Relaxed structures: Sn2S3Se

The amount of I in Sn2S3Se was varied, by putting it in place of one S atom (site 1 of 3) in cells of 24 and 12 atoms. In each cell the atoms and the lattice relaxed.

I substituting for S (site 1 of 3) in Sn2S3Se (P3m1), 8.33% I, relaxed in PBE+D3(BJ) (VASP):
{"group": "P3m1", "cell": {"a": 7.483, "c": 12.053}, "sites": [["I", "1a", 0, 0, 0.225], ["S", "1b", "1/3", "2/3", 0.7379], ["S", "1c", "2/3", "1/3", 0.5181], ["S", "3d", 0.168, 0.3359, 0.5063], ["S", "3d", 0.3309, 0.1654, 0.7399], ["S", "3d", 0.5011, 0.0022, 0.265], ["Se", "1c", "2/3", "1/3", 0.9955], ["Se", "3d", 0.1694, 0.3388, 0.9953], ["Sn", "1a", 0, 0, 0.8639], ["Sn", "1b", "1/3", "2/3", 0.3819], ["Sn", "3d", 0.3464, 0.1732, 0.3932], ["Sn", "3d", 0.5004, 0.0008, 0.8595]]}

I substituting for S (site 1 of 3) in Sn2S3Se (P3m1), 16.7% I, relaxed in PBE+D3(BJ) (VASP):
12
Lattice="1.8853 3.2654 0 1.8853 -3.2654 0 0 0 -24.0864" pbc="T T T"
Se 0 0 -23.77
Sn 1.885 1.088 -22.152
S 1.885 -1.088 -20.705
S 0 0 -17.945
Sn 1.885 -1.088 -16.5
S 1.885 1.088 -15.055
Se 0 0 -12.257
Sn 1.885 1.088 -10.648
S 1.885 -1.088 -9.198
S 0 0 -6.467
Sn 1.885 -1.088 -5.046
I 1.885 1.088 -2.841
